Computed properties of V3WO8 (P1)

This crystal was derived from HfO2 (P21/c) by replacing 25% of the Hf by W in an ordered pattern, then replacing Hf by V.

PBE: plane-wave DFT, gave the structure

Computing times, on virtual CPUs of a shared Intel Xeon (Granite Rapids) server
Method | k-points | One run
PBE | 6×6×6 | 2.5 min on 6 CPUs
HSE03 | 3×3×3 | 9.5 min on 1 CPU
One run is the wall time to compute the 12-atom cell from scratch, at fixed geometry with those k-points, plus any analysis of its bands, orbitals and charges, which differs between methods.

PBE often misses the gap of magnetic compounds like this one. Bulk V3WO8 was computed with parallel spins. At its relaxed geometry under PBE, the lower of two antiparallel starts ends about 40 meV per magnetic atom higher, and no other order was tried.

The crystal is triclinic (P1). Its primitive cell in fractional coordinates:
a, b, c = 4.875, 4.9, 5.055 Å; α, β, γ = 90.58°, 101.62°, 90.89°
O 0.4339 0.738 0.9829
O 0.5458 0.2425 0.5171
O 0.5582 0.2628 0.0101
O 0.4535 0.7518 0.4885
O 0.0643 0.3321 0.352
O 0.9281 0.8283 0.1472
O 0.9495 0.674 0.6487
O 0.0671 0.1774 0.8476
W 0.2802 0.4481 0.7041
V 0.7218 0.9524 0.8038
V 0.7252 0.5547 0.2962
V 0.2722 0.0379 0.2019

V has 7 O at 1.90 to 2.18 Å; W has 7 O at 1.91 to 2.12 Å.

Method | Formation energy (eV/atom) | Spin moment per atom (μB) | Volume per atom (Å³)
PBE | −2.168 | 0.42 | 9.85

It has no band gap in PBE. The machine-learned potential CHGNet 0.3.0 has no result, as it relaxes the crystal to another structure.